Crystal record: Ta2NbPC2 (Pm)

Ta2NbPC2 was built from Ta2NbPN2 (Pm; itself made from TaN by substitution) by replacing N by C.

How was it computed?
We optimised the atoms and lattice with plane-wave PBEsol in GPAW, keeping the symmetry.

Computing times, on virtual CPUs of a shared Intel Xeon server
Method | k-points | One run
PBEsol (GPAW) | 8×13×8 | 3.4 min on 8 CPUs
r2SCAN (VASP) | 8×13×8 | not given
One run is the wall time to compute the 6-atom cell from scratch, at fixed geometry with those k-points, plus any analysis of its bands, orbitals and charges, which differs between methods.

The formation energy's elemental references include diamond-cubic C and orthorhombic P. The density of states is a broadened average over interpolated bands, and can be 20% or more from the value at the Fermi level itself.

Where are the atoms?
The crystal is monoclinic (Pm). Its primitive cell in POSCAR format:
Ta2NbPC2
1.0
0 -2.917 4.9611
3.0158 0 0
0 5.5452 -0.135
C P Nb Ta
2 1 1 2
Direct
0.3952 0 0.9851
0.9748 0 0.3794
0.6189 0 0.6323
0.2794 0.5 0.655
0.0695 0 0.0579
0.6622 0.5 0.2903

What does the calculation predict?
Property | PBEsol
Formation energy (eV/atom) | −0.250
Volume per atom (Å³) | 13.63
Density of states at E_F (states/eV per atom) | 0.58

It has no band gap in PBEsol, and the states at the Fermi level are mainly Ta d and Nb d. The machine-learned potential SevenNet-l3i5 has no result, as it relaxes the crystal to another structure.